Relaxed structures: Ca4Ni4Si3Ge

Biaxial strain was applied to Ca4Ni4Si3Ge in the (0001) plane. Positive strain is tensile. Indices refer to the conventional cell of the ordered crystal (R3). On the cubic axes of the simpler crystal in which Ge and Si aren't told apart, (0001) is of the type {111}. The atoms and the rest of the lattice relaxed, so that the only stress is the imposed one.

Ca4Ni4Si3Ge (R3), relaxed in HISS:
{"group": "R3", "cell": {"a": 8.654, "c": 10.576}, "sites": [["Ca", "3a", 0, 0, 0.8874], ["Ca", "9b", 0.0153, 0.7572, 0.3702], ["Ge", "3a", 0, 0, 0.5904], ["Ni", "3a", 0, 0, 0.1626], ["Ni", "9b", 0.0499, 0.2814, 0.6135], ["Si", "9b", 0.1067, 0.3971, 0.8028]]}

Ca4Ni4Si3Ge (R3), +1.5% biaxial strain in the (0001) plane, relaxed in r2SCAN:
{"group": "R3", "cell": {"a": 8.8, "c": 10.459}, "sites": [["Ca", "3a", 0, 0, 0.8863], ["Ca", "9b", 0.0144, 0.7575, 0.3713], ["Ge", "3a", 0, 0, 0.5872], ["Ni", "3a", 0, 0, 0.1641], ["Ni", "9b", 0.0499, 0.2793, 0.6124], ["Si", "9b", 0.1092, 0.3977, 0.8037]]}

Ca4Ni4Si3Ge (R3), +1.5% biaxial strain in the (0001) plane, relaxed in PBEsol:
{"group": "R3", "cell": {"a": 8.748, "c": 10.396}, "sites": [["Ca", "3a", 0, 0, 0.8868], ["Ca", "9b", 0.0147, 0.7572, 0.3712], ["Ge", "3a", 0, 0, 0.5865], ["Ni", "3a", 0, 0, 0.1661], ["Ni", "9b", 0.0522, 0.2803, 0.6117], ["Si", "9b", 0.1097, 0.3972, 0.8039]]}

Ca4Ni4Si3Ge (R3), +1.5% biaxial strain in the (0001) plane, relaxed in HISS:
{"group": "R3", "cell": {"a": 8.784, "c": 10.445}, "sites": [["Ca", "3a", 0, 0, 0.8876], ["Ca", "9b", 0.016, 0.7584, 0.3708], ["Ge", "3a", 0, 0, 0.5897], ["Ni", "3a", 0, 0, 0.1626], ["Ni", "9b", 0.048, 0.2788, 0.6131], ["Si", "9b", 0.1075, 0.3994, 0.8028]]}

Ca4Ni4Si3Ge (R3), +1.5% biaxial strain in the (0001) plane, relaxed in HSE06:
{"group": "R3", "cell": {"a": 8.807, "c": 10.475}, "sites": [["Ca", "3a", 0, 0, 0.8869], ["Ca", "9b", 0.0147, 0.7575, 0.371], ["Ge", "3a", 0, 0, 0.5886], ["Ni", "3a", 0, 0, 0.1634], ["Ni", "9b", 0.0491, 0.2794, 0.6128], ["Si", "9b", 0.1082, 0.3987, 0.8032]]}

Ca4Ni4Si3Ge (R3), +3% biaxial strain in the (0001) plane, relaxed in r2SCAN:
{"group": "R3", "cell": {"a": 8.93, "c": 10.324}, "sites": [["Ca", "3a", 0, 0, 0.8865], ["Ca", "9b", 0.0151, 0.7586, 0.3719], ["Ge", "3a", 0, 0, 0.5861], ["Ni", "3a", 0, 0, 0.1641], ["Ni", "9b", 0.0479, 0.2767, 0.6121], ["Si", "9b", 0.1099, 0.4002, 0.8037]]}

Ca4Ni4Si3Ge (R3), +3% biaxial strain in the (0001) plane, relaxed in PBEsol:
{"group": "R3", "cell": {"a": 8.877, "c": 10.254}, "sites": [["Ca", "3a", 0, 0, 0.8871], ["Ca", "9b", 0.0154, 0.7581, 0.3718], ["Ge", "3a", 0, 0, 0.5852], ["Ni", "3a", 0, 0, 0.1663], ["Ni", "9b", 0.05, 0.2774, 0.6114], ["Si", "9b", 0.1105, 0.4, 0.804]]}

Ca4Ni4Si3Ge (R3), +3% biaxial strain in the (0001) plane, relaxed in HISS:
{"group": "R3", "cell": {"a": 8.914, "c": 10.315}, "sites": [["Ca", "3a", 0, 0, 0.8878], ["Ca", "9b", 0.0168, 0.7598, 0.3713], ["Ge", "3a", 0, 0, 0.5887], ["Ni", "3a", 0, 0, 0.1627], ["Ni", "9b", 0.0459, 0.2762, 0.6129], ["Si", "9b", 0.108, 0.4019, 0.8028]]}

Ca4Ni4Si3Ge (R3), +3% biaxial strain in the (0001) plane, relaxed in HSE06:
{"group": "R3", "cell": {"a": 8.937, "c": 10.343}, "sites": [["Ca", "3a", 0, 0, 0.8871], ["Ca", "9b", 0.0155, 0.7588, 0.3715], ["Ge", "3a", 0, 0, 0.5875], ["Ni", "3a", 0, 0, 0.1635], ["Ni", "9b", 0.047, 0.2768, 0.6126], ["Si", "9b", 0.1088, 0.4012, 0.8032]]}

Ca4Ni4Si3Ge (R3), +4.5% biaxial strain in the (0001) plane, relaxed in r2SCAN:
{"group": "R3", "cell": {"a": 9.06, "c": 10.185}, "sites": [["Ca", "3a", 0, 0, 0.8867], ["Ca", "9b", 0.0158, 0.7599, 0.3724], ["Ge", "3a", 0, 0, 0.5849], ["Ni", "3a", 0, 0, 0.1645], ["Ni", "9b", 0.0455, 0.274, 0.6119], ["Si", "9b", 0.1106, 0.403, 0.8037]]}

Ca4Ni4Si3Ge (R3), +4.5% biaxial strain in the (0001) plane, relaxed in PBEsol:
{"group": "R3", "cell": {"a": 9.006, "c": 10.106}, "sites": [["Ca", "3a", 0, 0, 0.8872], ["Ca", "9b", 0.0163, 0.7592, 0.3723], ["Ge", "3a", 0, 0, 0.5836], ["Ni", "3a", 0, 0, 0.1667], ["Ni", "9b", 0.0475, 0.2745, 0.6111], ["Si", "9b", 0.1111, 0.403, 0.8041]]}

Ca4Ni4Si3Ge (R3), +4.5% biaxial strain in the (0001) plane, relaxed in HISS:
{"group": "R3", "cell": {"a": 9.044, "c": 10.186}, "sites": [["Ca", "3a", 0, 0, 0.888], ["Ca", "9b", 0.018, 0.7617, 0.3717], ["Ge", "3a", 0, 0, 0.5876], ["Ni", "3a", 0, 0, 0.1628], ["Ni", "9b", 0.0437, 0.2736, 0.6128], ["Si", "9b", 0.1085, 0.4043, 0.8027]]}

Ca4Ni4Si3Ge (R3), +4.5% biaxial strain in the (0001) plane, relaxed in HSE06:
{"group": "R3", "cell": {"a": 9.067, "c": 10.209}, "sites": [["Ca", "3a", 0, 0, 0.8873], ["Ca", "9b", 0.0164, 0.7603, 0.3719], ["Ge", "3a", 0, 0, 0.5863], ["Ni", "3a", 0, 0, 0.1638], ["Ni", "9b", 0.0448, 0.2741, 0.6124], ["Si", "9b", 0.1093, 0.4038, 0.8032]]}

Ca4Ni4Si3Ge (R3), +4.5% biaxial strain in the (0001) plane, other dimensions held, relaxed in r2SCAN:
{"group": "R3", "cell": {"a": 9.06, "c": 10.59}, "sites": [["Ca", "3a", 0, 0, 0.8872], ["Ca", "9b", 0.0157, 0.7601, 0.3714], ["Ge", "3a", 0, 0, 0.5888], ["Ni", "3a", 0, 0, 0.1611], ["Ni", "9b", 0.0447, 0.2762, 0.6134], ["Si", "9b", 0.1084, 0.4005, 0.8029]]}

Ca4Ni4Si3Ge (R3), +4.5% biaxial strain in the (0001) plane, other dimensions held, relaxed in PBEsol:
{"group": "R3", "cell": {"a": 9.006, "c": 10.534}, "sites": [["Ca", "3a", 0, 0, 0.8881], ["Ca", "9b", 0.0166, 0.76, 0.371], ["Ge", "3a", 0, 0, 0.5885], ["Ni", "3a", 0, 0, 0.1626], ["Ni", "9b", 0.0465, 0.2768, 0.6128], ["Si", "9b", 0.1086, 0.4003, 0.8031]]}

Ca4Ni4Si3Ge (R3), +4.5% biaxial strain in the (0001) plane, other dimensions held, relaxed in HISS:
{"group": "R3", "cell": {"a": 9.044, "c": 10.574}, "sites": [["Ca", "3a", 0, 0, 0.8888], ["Ca", "9b", 0.018, 0.7615, 0.3706], ["Ge", "3a", 0, 0, 0.5912], ["Ni", "3a", 0, 0, 0.1597], ["Ni", "9b", 0.043, 0.2758, 0.6141], ["Si", "9b", 0.1065, 0.4023, 0.802]]}

Ca4Ni4Si3Ge (R3), +4.5% biaxial strain in the (0001) plane, other dimensions held, relaxed in HSE06:
{"group": "R3", "cell": {"a": 9.067, "c": 10.606}, "sites": [["Ca", "3a", 0, 0, 0.8879], ["Ca", "9b", 0.0163, 0.7602, 0.3709], ["Ge", "3a", 0, 0, 0.5902], ["Ni", "3a", 0, 0, 0.1605], ["Ni", "9b", 0.044, 0.2764, 0.6138], ["Si", "9b", 0.1073, 0.4015, 0.8024]]}
